Relaxed structures from a DFT study of interstitial O in AlSb (F-43m)

They can include metastable forms, forms that only their symmetry keeps from distorting, and reference structures, such as a clean host or a free molecule. Many lattices were held, and may come from another functional.

A supercell with the defect (32 Al, 1 O and 32 Sb atoms, charge -2), relaxed in r2SCAN:
65
Lattice="0 12.3673 0 -12.3673 0 0 0 0 12.3673" pbc="T T T"
Al -6.194 0.02 0.006
Al -3.171 3.115 0.021
Al -0.023 6.271 0.023
Al -9.288 9.284 0.006
Al -6.241 6.137 0.056
Al -3.046 9.338 0.059
Sb -7.862 4.478 1.384
Sb -1.381 10.959 1.381
Sb -1.534 4.629 1.533
Sb -4.63 7.723 1.524
Sb -4.659 1.545 1.587
Sb -10.818 7.757 1.591
Sb -7.732 10.827 1.565
Sb -10.803 1.535 1.785
Al -6.243 3.15 3.045
Al -9.227 6.105 3.009
Al -0.057 9.341 3.046
Al -3.009 12.32 3.01
Al -3.09 6.182 3.088
Al -6.166 9.261 3.086
Al -0.023 3.117 3.172
Al -9.242 12.335 3.191
Sb -4.631 4.619 4.628
Sb -7.734 7.692 4.595
Sb -1.525 7.724 4.625
Sb -4.596 10.825 4.598
Sb -1.589 1.546 4.661
Sb -7.703 1.569 4.661
Sb -10.819 4.683 4.658
Sb -10.846 10.803 4.665
Al -9.276 9.239 6.146
Al -6.148 12.365 6.147
Al -0.007 0.021 6.195
Al -9.287 3.103 6.188
Al -3.048 3.151 6.241
Al -0.06 6.14 6.239
Al -6.165 6.184 6.165
Al -3.083 9.261 6.167
Sb -10.778 1.512 7.721
Sb -4.662 1.569 7.703
Sb -7.729 4.661 7.73
Sb -4.594 7.692 7.733
Sb -10.846 7.753 7.703
Sb -7.654 10.743 7.653
Sb -1.563 10.827 7.735
Sb -1.385 4.477 7.858
Al -3.008 6.104 9.225
Al -9.239 6.286 9.238
Al -9.19 12.285 9.189
Al -3.191 12.334 9.241
Al -6.188 3.101 9.288
Al -6.145 9.241 9.276
Al -0.004 9.285 9.292
Al -12.006 2.74 9.771
Sb -7.721 1.511 10.779
Sb -1.783 1.534 10.799
Sb -4.656 4.683 10.817
Sb -10.805 4.885 10.805
Sb -7.703 7.753 10.845
Sb -1.591 7.755 10.818
Sb -10.78 10.817 10.783
Sb -4.662 10.802 10.848
O -11.093 1.827 11.095
Al -12.007 0.505 12.008
Al -9.771 2.741 12.009

A supercell with the defect (108 Al, 1 O and 108 Sb atoms, charge -2), relaxed in r2SCAN:
217
Lattice="0 18.5509 0 -18.5509 0 0 0 0 18.5509" pbc="T T T"
Al -12.384 0.015 0.009
Al -6.189 0.004 0.005
Al -9.301 3.086 0
Al -3.165 3.113 0.018
Al -0.018 6.26 0.016
Al -15.46 9.286 0.001
Al -9.293 9.274 0.001
Al -12.371 12.384 0.005
Al -6.179 12.382 0.01
Al -0.001 12.386 0.004
Al -15.474 15.473 0.006
Al -9.284 15.467 0.013
Al -12.439 6.122 0.064
Al -3.028 15.53 0.063
Sb -14.068 4.477 1.386
Sb -1.379 17.161 1.381
Sb -7.739 4.628 1.538
Sb -1.527 4.622 1.526
Sb -10.842 7.714 1.531
Sb -4.632 7.715 1.533
Sb -7.723 10.81 1.538
Sb -1.545 10.823 1.545
Sb -4.62 13.934 1.538
Sb -4.653 1.534 1.578
Sb -10.844 1.556 1.567
Sb -16.989 7.747 1.575
Sb -13.917 10.838 1.553
Sb -17.019 13.933 1.562
Sb -10.826 13.919 1.565
Sb -13.925 17.013 1.566
Sb -7.739 17.012 1.562
Sb -16.983 1.527 1.793
Al -12.442 3.152 3.031
Al -15.407 6.11 3.018
Al -0.061 15.531 3.03
Al -3.012 18.501 3.017
Al -9.293 0.007 3.1
Al -6.203 3.08 3.098
Al -9.289 6.178 3.08
Al -3.078 6.161 3.073
Al -18.543 9.286 3.1
Al -12.374 9.264 3.083
Al -6.175 9.26 3.08
Al -15.469 12.385 3.095
Al -9.269 12.357 3.084
Al -3.088 12.379 3.088
Al -12.378 15.467 3.105
Al -6.171 15.464 3.09
Al -0.021 3.112 3.166
Al -15.425 18.514 3.205
Sb -10.844 4.63 4.616
Sb -4.633 4.622 4.63
Sb -13.93 7.709 4.61
Sb -7.725 7.714 4.623
Sb -1.539 7.714 4.628
Sb -17.008 10.838 4.65
Sb -10.818 10.808 4.625
Sb -4.628 10.809 4.623
Sb -7.718 13.903 4.625
Sb -1.536 13.934 4.621
Sb -4.607 17.017 4.609
Sb -7.745 1.543 4.655
Sb -1.577 1.535 4.661
Sb -13.877 1.562 4.671
Sb -16.994 4.67 4.656
Sb -13.921 13.918 4.656
Sb -17.028 16.968 4.672
Sb -10.828 17.007 4.657
Al -12.36 0.01 6.213
Al -0.003 0.005 6.196
Al -15.464 3.095 6.192
Al -9.295 3.099 6.176
Al -3.102 3.083 6.205
Al -18.547 6.188 6.203
Al -12.376 6.182 6.166
Al -6.177 6.172 6.17
Al -15.464 9.259 6.165
Al -9.27 9.262 6.168
Al -3.086 9.26 6.17
Al -12.363 12.356 6.172
Al -6.173 12.355 6.17
Al -0.01 12.383 6.181
Al -9.265 15.449 6.172
Al -15.474 15.451 6.213
Al -3.087 15.465 6.173
Al -6.162 18.548 6.165
Sb -4.653 1.543 7.749
Sb -17.009 1.552 7.747
Sb -10.816 1.557 7.748
Sb -7.726 4.629 7.72
Sb -1.549 4.635 7.746
Sb -13.92 4.653 7.738
Sb -17.009 7.743 7.745
Sb -10.819 7.718 7.714
Sb -4.63 7.714 7.72
Sb -13.912 10.804 7.711
Sb -7.721 10.807 7.715
Sb -1.544 10.81 7.72
Sb -10.813 13.901 7.717
Sb -4.628 13.904 7.714
Sb -13.92 17.009 7.748
Sb -7.71 16.997 7.709
Sb -1.558 17.011 7.744
Sb -17.019 13.907 7.753
Al -15.464 0.009 9.296
Al -3.098 0.007 9.296
Al -12.371 3.108 9.282
Al -6.182 3.101 9.292
Al -0.003 3.091 9.301
Al -15.471 6.189 9.293
Al -9.27 6.179 9.263
Al -3.091 6.183 9.293
Al -12.364 9.265 9.263
Al -6.174 9.263 9.263
Al -0.008 9.275 9.294
Al -15.455 12.354 9.259
Al -9.267 12.354 9.263
Al -3.086 12.359 9.267
Al -6.173 15.449 9.263
Al -12.359 15.453 9.265
Al -0.009 15.467 9.29
Al -9.257 18.547 9.254
Sb -13.91 1.564 10.831
Sb -7.749 1.554 10.813
Sb -1.565 1.557 10.846
Sb -4.623 4.63 10.846
Sb -17.021 4.654 10.843
Sb -10.823 4.658 10.826
Sb -13.918 7.747 10.827
Sb -7.72 7.719 10.811
Sb -1.538 7.716 10.845
Sb -17.013 10.844 10.817
Sb -10.814 10.808 10.809
Sb -4.629 10.809 10.812
Sb -13.905 13.895 10.801
Sb -7.72 13.901 10.808
Sb -1.563 13.917 10.828
Sb -17.015 17.009 10.839
Sb -10.798 17 10.797
Sb -4.655 17.003 10.828
Al -12.338 0.005 12.342
Al -15.447 15.445 12.347
Al -6.212 0.008 12.358
Al -0.007 0.016 12.386
Al -15.471 3.103 12.38
Al -9.279 3.105 12.371
Al -3.034 3.152 12.439
Al -0.065 6.123 12.439
Al -12.373 6.199 12.375
Al -6.173 6.185 12.374
Al -15.47 9.304 12.36
Al -9.266 9.265 12.358
Al -3.087 9.27 12.374
Al -12.36 12.359 12.358
Al -6.172 12.359 12.359
Al -0.003 12.384 12.374
Al -9.266 15.453 12.357
Al -3.102 15.467 12.381
Sb -16.969 1.516 13.905
Sb -10.827 1.563 13.915
Sb -4.671 1.56 13.876
Sb -13.918 4.659 13.921
Sb -7.737 4.651 13.922
Sb -10.824 7.748 13.919
Sb -4.613 7.709 13.926
Sb -17.025 7.762 13.874
Sb -13.916 10.839 13.918
Sb -7.713 10.805 13.904
Sb -1.552 10.838 13.919
Sb -17.01 13.933 13.915
Sb -10.801 13.895 13.902
Sb -4.654 13.917 13.921
Sb -13.85 16.96 13.853
Sb -7.745 17.005 13.919
Sb -1.562 17.013 13.928
Sb -1.388 4.474 14.065
Al -3.019 6.111 15.401
Al -15.42 6.299 15.42
Al -15.388 18.488 15.391
Al -3.205 18.513 15.425
Al -9.291 0.005 15.465
Al -12.379 3.102 15.474
Al -6.191 3.093 15.463
Al -9.292 6.188 15.471
Al -12.359 9.304 15.47
Al -6.164 9.264 15.458
Al 0 9.287 15.462
Al -15.462 12.389 15.464
Al -9.257 12.355 15.453
Al -3.091 12.387 15.47
Al -12.342 15.445 15.45
Al -6.211 15.45 15.474
Al -0.003 15.474 15.477
Al -18.196 2.741 15.961
Sb -13.905 1.516 16.973
Sb -7.742 1.547 17.011
Sb -1.792 1.527 16.981
Sb -10.841 4.653 17.022
Sb -4.654 4.67 16.989
Sb -16.981 4.887 16.981
Sb -7.742 7.746 17.002
Sb -1.576 7.745 16.985
Sb -13.874 7.762 17.026
Sb -17.006 10.839 17.009
Sb -10.816 10.846 17.011
Sb -4.647 10.84 17.007
Sb -13.911 13.933 17.012
Sb -7.749 13.907 17.021
Sb -1.558 13.933 17.022
Sb -16.969 17.002 16.972
Sb -10.833 17.008 17.02
Sb -4.669 16.965 17.029
O -17.285 1.83 17.286
Al -18.197 0.506 18.197
Al -15.962 2.742 18.198
Al -6.202 6.188 18.538
Al -3.099 9.286 18.54

A supercell with the defect (32 Al, 1 O and 32 Sb atoms, charge -2), relaxed in HSE06 with r2SCAN's correction to the forces for the k-mesh:
65
Lattice="0 12.3073 0 -12.3073 0 0 0 0 12.3073" pbc="T T T"
Al -6.163 0.024 0.013
Al -3.164 3.109 0.03
Al -0.027 6.241 0.026
Al -9.249 9.243 0.012
Al -6.215 6.117 0.065
Al -3.037 9.294 0.064
Sb -7.825 4.464 1.387
Sb -1.389 10.906 1.389
Sb -1.54 4.621 1.534
Sb -4.618 7.698 1.529
Sb -4.643 1.546 1.592
Sb -10.772 7.719 1.586
Sb -7.702 10.782 1.561
Sb -10.763 1.533 1.781
Al -6.217 3.145 3.042
Al -9.187 6.08 2.999
Al -0.064 9.294 3.036
Al -3.005 12.267 3.005
Al -3.086 6.164 3.083
Al -6.147 9.227 3.08
Al -0.034 3.111 3.159
Al -9.205 12.282 3.179
Sb -1.59 1.546 4.642
Sb -7.674 1.568 4.644
Sb -4.615 4.607 4.619
Sb -10.774 4.666 4.637
Sb -7.703 7.659 4.58
Sb -1.528 7.694 4.614
Sb -10.799 10.75 4.644
Sb -4.585 10.783 4.585
Al -6.128 0.007 6.128
Al -6.144 6.16 6.145
Al -9.237 9.2 6.123
Al -3.079 9.225 6.143
Al -0.013 0.024 6.162
Al -9.251 3.093 6.161
Al -3.038 3.144 6.22
Al -0.065 6.115 6.213
Sb -7.628 10.699 7.627
Sb -10.734 1.507 7.685
Sb -4.644 1.568 7.674
Sb -7.701 4.64 7.699
Sb -10.799 7.718 7.671
Sb -4.581 7.661 7.702
Sb -1.561 10.781 7.699
Sb -1.384 4.465 7.828
Al -6.164 3.093 9.249
Al -3.001 6.082 9.186
Al -9.202 6.257 9.201
Al -6.124 9.202 9.237
Al -0.012 9.243 9.247
Al -9.159 12.233 9.156
Al -3.179 12.28 9.203
Al -11.958 2.728 9.725
Sb -7.685 1.504 10.732
Sb -10.738 10.763 10.737
Sb -1.781 1.532 10.762
Sb -4.641 4.668 10.772
Sb -10.757 4.855 10.759
Sb -7.673 7.719 10.798
Sb -1.586 7.721 10.771
Sb -4.643 10.75 10.8
O -11.043 1.807 11.042
Al -11.963 0.494 11.962
Al -9.725 2.725 11.957

A supercell with the defect (32 Al, 1 O and 32 Sb atoms, charge -2), relaxed in PBEsol with r2SCAN's correction to the forces for the k-mesh:
65
Lattice="0 12.3379 0 -12.3379 0 0 0 0 12.3379" pbc="T T T"
Al -6.182 0.025 0.014
Al -3.182 3.116 0.031
Al -0.031 6.267 0.031
Al -9.279 9.266 0.014
Al -6.243 6.126 0.072
Al -3.041 9.327 0.072
Sb -7.876 4.446 1.362
Sb -1.362 10.96 1.362
Sb -1.532 4.616 1.532
Sb -4.623 7.707 1.527
Sb -4.658 1.546 1.602
Sb -10.8 7.742 1.602
Sb -7.718 10.802 1.566
Sb -10.784 1.53 1.8
Al -6.243 3.157 3.041
Al -9.208 6.085 3
Al -0.072 9.327 3.041
Al -3 12.292 3
Al -3.083 6.168 3.083
Al -6.156 9.241 3.086
Al -0.031 3.116 3.182
Al -9.218 12.302 3.197
Sb -4.623 4.611 4.623
Sb -7.723 7.671 4.587
Sb -1.527 7.707 4.623
Sb -4.587 10.808 4.587
Sb -1.602 1.546 4.658
Sb -7.692 1.577 4.658
Sb -10.8 4.686 4.658
Sb -10.83 10.776 4.658
Al -6.135 0.007 6.135
Al -9.26 9.22 6.135
Al -0.014 0.025 6.182
Al -9.279 3.099 6.182
Al -3.041 3.157 6.242
Al -0.072 6.126 6.242
Al -6.156 6.171 6.156
Al -3.086 9.241 6.156
Sb -7.636 10.72 7.636
Sb -10.767 1.513 7.714
Sb -4.658 1.577 7.692
Sb -7.718 4.65 7.718
Sb -10.83 7.742 7.692
Sb -4.587 7.671 7.723
Sb -1.566 10.802 7.718
Sb -1.362 4.446 7.876
Al -3 6.085 9.208
Al -9.218 6.282 9.218
Al -9.175 12.26 9.175
Al -3.197 12.302 9.218
Al -6.182 3.099 9.279
Al -6.135 9.22 9.26
Al -0.014 9.266 9.279
Al -12 2.747 9.753
Sb -7.714 1.513 10.767
Sb -1.8 1.53 10.784
Sb -4.658 4.686 10.8
Sb -10.784 4.884 10.784
Sb -7.692 7.742 10.83
Sb -1.602 7.742 10.8
Sb -10.767 10.798 10.767
Sb -4.658 10.776 10.83
O -11.079 1.825 11.079
Al -12 0.5 12
Al -9.753 2.747 12
